Relaxed structures: NaCd2GaO4

One point defect at a time was put into NaCd2GaO4: O vacancy; Na vacancy; O interstitial. The perfect cell has 40 atoms. Its lattice was held, and the atoms relaxed.

NaCd2GaO4 (I-42m), relaxed in PBEsol:
{"group": "I-42m", "cell": {"a": 5.178, "c": 8.651}, "sites": [["Cd", "4d", 0, 0.5, 0.25], ["Ga", "2b", 0, 0, 0.5], ["Na", "2a", 0, 0, 0], ["O", "8i", 0.2137, 0.2137, 0.6161]]}

NaCd2GaO4 (I-42m), relaxed in r2SCAN+D3(BJ):
{"group": "I-42m", "cell": {"a": 5.272, "c": 8.178}, "sites": [["Cd", "4d", 0, 0.5, 0.25], ["Ga", "2b", 0, 0, 0.5], ["Na", "2a", 0, 0, 0], ["O", "8i", 0.2137, 0.2137, 0.6151]]}

A neutral O vacancy in NaCd2GaO4 (I-42m), 40-atom cell, relaxed in r2SCAN:
39
Lattice="0 0 -8.5396 2.6075 7.8224 4.2698 7.8224 -2.6075 -4.2698" pbc="T T T"
Cd 7.799 0.032 -10.719
O 6.684 -1.429 -9.495
O 8.94 1.484 -9.525
Ga 7.871 2.609 -8.505
Na 5.168 0.047 -8.406
O 1.492 1.501 -7.572
O 6.733 1.548 -7.49
O 8.961 3.723 -7.495
Cd 7.883 0.005 -6.426
Cd 7.825 5.22 -6.356
Cd 5.17 2.573 -6.325
Cd 2.315 -0.117 -6.236
O 6.314 -1.106 -5.348
O 3.992 1.037 -5.293
O 4.084 6.322 -5.278
O 6.282 4.129 -5.217
Ga 0.039 0.001 -4.398
Na 7.826 2.581 -4.366
Na 7.798 -2.596 -4.321
Ga 5.178 -0.035 -4.341
Na 2.604 2.645 -4.205
Ga 5.17 5.246 -4.227
O 6.297 1.105 -3.383
O 9.37 4.08 -3.412
O 4.107 -1.152 -3.312
O 1.124 1.054 -3.322
O 4.071 4.172 -3.188
O 6.23 6.368 -3.196
Cd 7.842 5.201 -2.253
Cd 5.236 2.603 -2.166
Cd 2.634 -0.021 -2.132
Cd 2.75 5.461 -1.941
O 3.74 1.491 -1.01
O 6.801 3.677 -1.05
O 1.592 3.755 -1.046
Ga 2.627 2.598 -0.016
Na 5.38 5.042 0.083
O 3.744 3.71 0.976
Cd 2.596 5.204 2.111

A neutral O vacancy in NaCd2GaO4 (I-42m), 40-atom cell, relaxed in PBEsol:
39
Lattice="0 0 -8.6511 2.5888 7.7664 4.3255 7.7664 -2.5888 -4.3255" pbc="T T T"
Cd 7.746 0.033 -10.852
O 8.887 1.475 -9.66
O 6.632 -1.426 -9.641
Ga 7.817 2.591 -8.622
Na 5.131 0.037 -8.535
O 1.479 1.484 -7.653
O 6.681 1.526 -7.598
O 8.902 3.7 -7.589
Cd 7.83 0.008 -6.513
Cd 5.137 2.551 -6.421
Cd 7.759 5.175 -6.446
Cd 2.304 -0.117 -6.32
O 6.281 -1.097 -5.415
O 3.965 1.033 -5.368
O 6.237 4.089 -5.291
O 4.054 6.284 -5.346
Ga 0.036 -0.001 -4.453
Na 7.744 -2.575 -4.365
Ga 5.145 -0.032 -4.39
Na 7.767 2.563 -4.402
Na 2.595 2.627 -4.273
Ga 5.134 5.207 -4.279
O 4.071 -1.148 -3.353
O 1.122 1.055 -3.371
O 6.252 1.101 -3.402
O 9.299 4.052 -3.44
O 4.036 4.141 -3.219
O 6.191 6.324 -3.229
Cd 7.79 5.169 -2.267
Cd 2.609 -0.023 -2.17
Cd 5.192 2.585 -2.185
Cd 2.727 5.422 -1.97
O 1.573 3.734 -1.058
O 6.748 3.657 -1.067
O 3.709 1.471 -1.027
Ga 2.603 2.576 -0.013
Na 5.328 5.017 0.062
O 3.722 3.685 0.991
Cd 2.587 5.171 2.134

A neutral O vacancy in NaCd2GaO4 (I-42m), 40-atom cell, relaxed in r2SCAN+D3(BJ):
39
Lattice="0 0 -8.1778 2.6362 7.9085 4.0889 7.9085 -2.6362 -4.0889" pbc="T T T"
Cd 7.881 0.033 -10.278
O 6.758 -1.425 -9.062
O 9.032 1.486 -9.105
Ga 7.959 2.64 -8.126
Na 5.225 0.059 -7.986
O 1.496 1.516 -7.28
O 9.068 3.774 -7.168
O 6.809 1.583 -7.129
Cd 7.963 -0.006 -6.152
Cd 7.926 5.296 -6.079
Cd 2.32 -0.109 -5.96
Cd 5.217 2.618 -6.028
O 6.362 -1.13 -5.156
O 4.019 1.056 -5.076
O 4.118 6.386 -5.057
O 6.363 4.188 -4.99
Na 7.874 -2.623 -4.177
Ga 0.051 0 -4.227
Ga 5.223 -0.04 -4.181
Na 7.916 2.6 -4.246
Na 2.625 2.676 -3.975
Ga 5.224 5.307 -4.04
O 6.376 1.116 -3.283
O 9.474 4.106 -3.302
O 4.149 -1.167 -3.175
O 1.139 1.052 -3.158
O 4.125 4.215 -3.03
O 6.29 6.448 -3.043
Cd 7.923 5.237 -2.2
Cd 5.315 2.619 -2.085
Cd 2.674 -0.028 -2.018
Cd 2.788 5.53 -1.839
O 3.803 1.504 -0.966
O 6.882 3.713 -1.013
O 1.621 3.791 -1.034
Ga 2.664 2.628 -0.027
Na 5.446 5.096 0.081
O 3.786 3.758 0.933
Cd 2.609 5.251 2.027

A neutral Na vacancy in NaCd2GaO4 (I-42m), 40-atom cell, spin-polarized, relaxed in r2SCAN:
{"group": "I-4", "cell": {"a": 11.661, "c": 8.54}, "sites": [["Cd", "2c", 0, 0.5, 0.25], ["Cd", "2d", 0, 0.5, 0.75], ["Cd", "8g", 0.0939, 0.8007, 0.7407], ["Cd", "8g", 0.0995, 0.8045, 0.2599], ["Ga", "2a", 0, 0, 0], ["Ga", "8g", 0.1028, 0.3075, 0.4975], ["Na", "8g", 0.1029, 0.2948, 0.0074], ["O", "8g", 0.0288, 0.6538, 0.6083], ["O", "8g", 0.0431, 0.1276, 0.8848], ["O", "8g", 0.0635, 0.1842, 0.375], ["O", "8g", 0.0668, 0.6473, 0.1191], ["O", "8g", 0.2246, 0.263, 0.6222]]}

A neutral Na vacancy in NaCd2GaO4 (I-42m), 40-atom cell, spin-polarized, relaxed in PBEsol:
{"group": "I-4", "cell": {"a": 11.578, "c": 8.651}, "sites": [["Cd", "2c", 0, 0.5, 0.25], ["Cd", "2d", 0, 0.5, 0.75], ["Cd", "8g", 0.0944, 0.8012, 0.2411], ["Cd", "8g", 0.0997, 0.8039, 0.7589], ["Ga", "2b", 0, 0, 0.5], ["Ga", "8g", 0.1025, 0.3069, 0.9983], ["Na", "8g", 0.1028, 0.2953, 0.5059], ["O", "8g", 0.0292, 0.6541, 0.1104], ["O", "8g", 0.0432, 0.128, 0.3838], ["O", "8g", 0.0626, 0.1834, 0.8753], ["O", "8g", 0.0667, 0.6469, 0.6193], ["O", "8g", 0.2256, 0.2626, 0.1224]]}

A neutral Na vacancy in NaCd2GaO4 (I-42m), 40-atom cell, spin-polarized, relaxed in r2SCAN+D3(BJ):
{"group": "I-4", "cell": {"a": 11.789, "c": 8.178}, "sites": [["Cd", "2c", 0, 0.5, 0.25], ["Cd", "2d", 0, 0.5, 0.75], ["Cd", "8g", 0.0911, 0.7987, 0.2339], ["Cd", "8g", 0.0991, 0.8087, 0.7701], ["Ga", "2b", 0, 0, 0.5], ["Ga", "8g", 0.1045, 0.3092, 0.9939], ["Na", "8g", 0.1021, 0.2922, 0.5165], ["O", "8g", 0.0294, 0.6505, 0.0998], ["O", "8g", 0.0427, 0.1281, 0.3842], ["O", "8g", 0.065, 0.1809, 0.8803], ["O", "8g", 0.0681, 0.6504, 0.6282], ["O", "8g", 0.2237, 0.266, 0.1266]]}

A neutral O interstitial in NaCd2GaO4 (I-42m), 40-atom cell, relaxed in r2SCAN:
41
Lattice="0 0 -8.5396 2.6075 7.8224 4.2698 7.8224 -2.6075 -4.2698" pbc="T T T"
Cd 7.783 -0.112 -10.803
O 6.677 -1.337 -9.374
Ga 7.793 -2.57 -8.535
O 9.017 1.474 -8.485
Na 5.162 0.157 -8.411
Ga 7.701 2.815 -8.268
O 1.471 1.472 -7.723
O 6.538 1.701 -7.387
O 8.821 3.969 -7.382
Cd 7.776 0.081 -6.533
Cd 2.545 0.109 -6.41
Cd 4.998 2.76 -6.276
Cd 7.719 5.402 -6.189
O 1.57 3.665 -5.58
O 6.273 -1.049 -5.349
O 4.031 1.144 -5.199
O 6.248 4.162 -5.161
O 3.997 6.277 -5.189
Na 7.749 2.592 -4.353
Ga 5.167 -0.007 -4.302
Ga 5.148 5.253 -4.156
Na 2.71 2.482 -3.911
O 9.259 4.082 -3.377
O 4.047 -1.126 -3.328
O 6.306 1.073 -3.306
O 6.288 6.419 -3.273
O 1.05 1.021 -3.149
O 4.172 4.151 -3.063
Cd 2.517 5.278 -2.192
Cd 7.827 5.261 -2.232
Cd 2.57 -0.104 -2.072
Cd 5.286 2.559 -2.083
O 3.681 1.49 -1.087
O 6.84 3.687 -1.071
O 1.439 3.753 -1.04
O 3.657 6.793 -1.041
Na 5.23 5.239 -0.248
Ga 2.577 2.629 -0.125
Na 10.334 5.243 -0.1
O 3.757 3.754 0.771
Cd 2.69 5.265 1.928

A neutral O interstitial in NaCd2GaO4 (I-42m), 40-atom cell, relaxed in PBEsol:
41
Lattice="0 0 -8.6511 2.5888 7.7664 4.3255 7.7664 -2.5888 -4.3255" pbc="T T T"
Cd 7.725 -0.112 -10.938
O 6.625 -1.329 -9.514
Ga 7.735 -2.557 -8.651
O 8.949 1.461 -8.612
Na 5.129 0.149 -8.527
Ga 7.636 2.798 -8.375
O 1.46 1.46 -7.806
O 6.486 1.675 -7.475
O 8.765 3.943 -7.475
Cd 7.723 0.075 -6.614
Cd 2.528 0.1 -6.498
Cd 4.961 2.737 -6.364
Cd 7.662 5.364 -6.283
O 1.543 3.656 -5.654
O 6.238 -1.05 -5.414
O 3.999 1.132 -5.281
O 3.973 6.249 -5.265
O 6.208 4.127 -5.246
Ga 5.134 -0.006 -4.357
Na 7.699 2.573 -4.409
Ga 5.116 5.215 -4.221
Na 2.694 2.456 -3.99
O 4.014 -1.113 -3.361
O 9.187 4.049 -3.409
O 6.266 1.075 -3.345
O 6.251 6.368 -3.307
O 1.046 1.017 -3.199
O 4.134 4.11 -3.125
Cd 2.502 5.233 -2.228
Cd 7.771 5.219 -2.248
Cd 2.555 -0.089 -2.1
Cd 5.246 2.545 -2.115
O 3.666 1.478 -1.089
O 1.43 3.725 -1.066
O 6.772 3.672 -1.072
O 3.632 6.734 -1.064
Na 5.19 5.211 -0.222
Ga 2.559 2.614 -0.117
Na 10.261 5.204 -0.086
O 3.729 3.737 0.803
Cd 2.675 5.237 1.971

A neutral O interstitial in NaCd2GaO4 (I-42m), 40-atom cell, relaxed in r2SCAN+D3(BJ):
41
Lattice="0 0 -8.1778 2.6362 7.9085 4.0889 7.9085 -2.6362 -4.0889" pbc="T T T"
Cd 7.867 -0.125 -10.366
O 6.739 -1.351 -8.956
Ga 7.877 -2.584 -8.154
Na 5.206 0.163 -8.058
O 9.145 1.505 -8.103
Ga 7.811 2.846 -7.934
O 1.473 1.462 -7.424
O 6.613 1.722 -7.117
O 8.926 4.017 -7.071
Cd 7.863 0.113 -6.258
Cd 2.564 0.119 -6.12
Cd 5.08 2.787 -6.003
Cd 7.8 5.454 -5.914
O 1.594 3.684 -5.371
O 6.346 -1.036 -5.136
O 4.073 1.175 -4.97
O 4.03 6.315 -4.978
O 6.326 4.197 -4.91
Ga 5.216 0 -4.117
Na 7.824 2.637 -4.093
Ga 5.197 5.307 -3.959
Na 2.748 2.522 -3.682
O 4.084 -1.163 -3.217
O 9.373 4.136 -3.212
O 6.363 1.081 -3.142
O 6.346 6.508 -3.14
O 1.062 1.056 -2.988
O 4.221 4.219 -2.859
Cd 7.914 5.349 -2.154
Cd 2.532 5.35 -2.074
Cd 2.586 -0.139 -2
Cd 5.339 2.585 -1.957
O 3.69 1.496 -1.091
O 6.94 3.73 -1.077
O 3.704 6.867 -0.97
O 1.434 3.821 -0.942
Na 5.291 5.276 -0.315
Na 10.449 5.289 -0.16
Ga 2.596 2.642 -0.134
O 3.829 3.765 0.692
Cd 2.73 5.285 1.789
